Relaxed structures: Al2GeS

Hydrostatic pressure was applied to Al2GeS. The atoms and the lattice relaxed at each pressure.

Al2GeS (I-42d), relaxed in HSE06 (VASP):
{"group": "I-42d", "cell": {"a": 5.564, "c": 11.316}, "sites": [["Al", "8d", 0.2499, 0.75, 0.625], ["Ge", "4a", 0, 0, 0], ["S", "4b", 0, 0, 0.5]]}

Al2GeS (I-42d), relaxed in PBEsol (GPAW):
{"group": "I-42d", "cell": {"a": 5.568, "c": 11.316}, "sites": [["Al", "8d", 0.2485, 0.75, 0.625], ["Ge", "4a", 0, 0, 0], ["S", "4b", 0, 0, 0.5]]}

Al2GeS (I-42d), relaxed in optB88-vdW (VASP):
{"group": "I-42d", "cell": {"a": 5.615, "c": 11.413}, "sites": [["Al", "8d", 0.2495, 0.75, 0.625], ["Ge", "4a", 0, 0, 0], ["S", "4b", 0, 0, 0.5]]}

Al2GeS (I-42d), at 2 GPa, relaxed in HSE06 (VASP):
{"group": "I-42d", "cell": {"a": 5.512, "c": 11.217}, "sites": [["Al", "8d", 0.2489, 0.75, 0.625], ["Ge", "4a", 0, 0, 0], ["S", "4b", 0, 0, 0.5]]}

Al2GeS (I-42d), at 2 GPa, relaxed in PBEsol (GPAW):
{"group": "I-42d", "cell": {"a": 5.515, "c": 11.215}, "sites": [["Al", "8d", 0.2475, 0.75, 0.625], ["Ge", "4a", 0, 0, 0], ["S", "4b", 0, 0, 0.5]]}

Al2GeS (I-42d), at 2 GPa, relaxed in r2SCAN (VASP):
{"group": "I-42d", "cell": {"a": 5.506, "c": 11.206}, "sites": [["Al", "8d", 0.2499, 0.75, 0.125], ["Ge", "4a", 0, 0, 0], ["S", "4b", 0, 0, 0.5]]}

Al2GeS (I-42d), at 2 GPa, relaxed in optB88-vdW (VASP):
{"group": "I-42d", "cell": {"a": 5.557, "c": 11.302}, "sites": [["Al", "8d", 0.2485, 0.75, 0.625], ["Ge", "4a", 0, 0, 0], ["S", "4b", 0, 0, 0.5]]}

Al2GeS (I-42d), at 4 GPa, relaxed in HSE06 (VASP):
{"group": "I-42d", "cell": {"a": 5.466, "c": 11.129}, "sites": [["Al", "8d", 0.2481, 0.75, 0.625], ["Ge", "4a", 0, 0, 0], ["S", "4b", 0, 0, 0.5]]}

Al2GeS (I-42d), at 4 GPa, relaxed in PBEsol (GPAW):
{"group": "I-42d", "cell": {"a": 5.467, "c": 11.125}, "sites": [["Al", "8d", 0.2467, 0.75, 0.625], ["Ge", "4a", 0, 0, 0], ["S", "4b", 0, 0, 0.5]]}

Al2GeS (I-42d), at 4 GPa, relaxed in optB88-vdW (VASP):
{"group": "I-42d", "cell": {"a": 5.506, "c": 11.205}, "sites": [["Al", "8d", 0.2476, 0.75, 0.625], ["Ge", "4a", 0, 0, 0], ["S", "4b", 0, 0, 0.5]]}

Al2GeS (I-42d), at 6 GPa, relaxed in HSE06 (VASP):
{"group": "I-42d", "cell": {"a": 5.424, "c": 11.051}, "sites": [["Al", "8d", 0.2473, 0.75, 0.625], ["Ge", "4a", 0, 0, 0], ["S", "4b", 0, 0, 0.5]]}

Al2GeS (I-42d), at 6 GPa, relaxed in PBEsol (GPAW):
{"group": "I-42d", "cell": {"a": 5.424, "c": 11.045}, "sites": [["Al", "8d", 0.2459, 0.75, 0.625], ["Ge", "4a", 0, 0, 0], ["S", "4b", 0, 0, 0.5]]}

Al2GeS (I-42d), at 6 GPa, relaxed in r2SCAN (VASP):
{"group": "I-42d", "cell": {"a": 5.418, "c": 11.043}, "sites": [["Al", "8d", 0.2486, 0.75, 0.625], ["Ge", "4a", 0, 0, 0], ["S", "4b", 0, 0, 0.5]]}

Al2GeS (I-42d), at 6 GPa, relaxed in optB88-vdW (VASP):
{"group": "I-42d", "cell": {"a": 5.46, "c": 11.119}, "sites": [["Al", "8d", 0.2468, 0.75, 0.625], ["Ge", "4a", 0, 0, 0], ["S", "4b", 0, 0, 0.5]]}
